Computed properties of Ni6In2SnSb (P-6m2)

The starting structure is that of Ni3InSb (P-6m2), with 1/2 of the Sb replaced by Sn in one ordered arrangement.

How was it computed?
Structure relaxed by r2SCAN in our DFT code. Also run on that structure: the hybrid HSE06 (our DFT code). Relaxed separately: PBEsol (our DFT code).

Computing times, on virtual CPUs of a shared AMD EPYC server
Method | k-points | One run
r2SCAN (our DFT code) | 9×9×3 | 81 s on 1 CPU
r2SCAN (VASP) | 9×9×3 | not given
PBEsol (our DFT code) | 9×9×3 | 52 s on 1 CPU
MS1 (VASP) | 9×9×3 | not given
r2SCAN (our DFT code, second run) | 9×9×3 | 47 s on 1 CPU
HSE06 (our DFT code) | 9×9×3 | 1.7 min on 8 CPUs
One run is the wall time to compute the 10-atom cell from scratch, at fixed geometry with those k-points, plus any analysis of its bands, orbitals and charges, which differs between methods.

The properties listed below are for a state with no moment on Ni. HSE06 tends to make a metal's bands too wide and its moments too large, so a GGA is often nearer to measurement. The density of states is a broadened average over interpolated bands, and can be 20% or more from the value at the Fermi level itself.

Where are the atoms?
The crystal is hexagonal (P-6m2). Its primitive cell in POSCAR format:
Ni6In2SnSb
1.0
4.1559 0 0
-2.078 3.5991 0
0 0 10.2817
Ni In Sn Sb
6 2 1 1
Direct
0.3333 0.6667 0.1225
0.3333 0.6667 0.8775
0 0 0
0.3333 0.6667 0.6217
0.3333 0.6667 0.3783
0 0 0.5
0 0 0.7486
0 0 0.2514
0.6667 0.3333 0.5
0.6667 0.3333 0

What does the calculation predict?
Formation energy (eV/atom): r2SCAN gives −0.107, PBEsol gives −0.153
Volume per atom (Å³): r2SCAN gives 15.38, PBEsol gives 15.18
Bulk modulus (GPa): PBEsol gives 142
Density of states at E_F (states/eV per atom): r2SCAN gives 0.58, HSE06 gives 0.42, PBEsol gives 0.59
Shear modulus (GPa): PBEsol gives 55
Debye temperature from elasticity (K): PBEsol gives 332

It has no band gap in r2SCAN, and the states at the Fermi level are mainly Ni d. It has none in HSE06 either.

What is known of its stability?
At 0 K, PBEsol finds no imaginary vibration at the zone centre.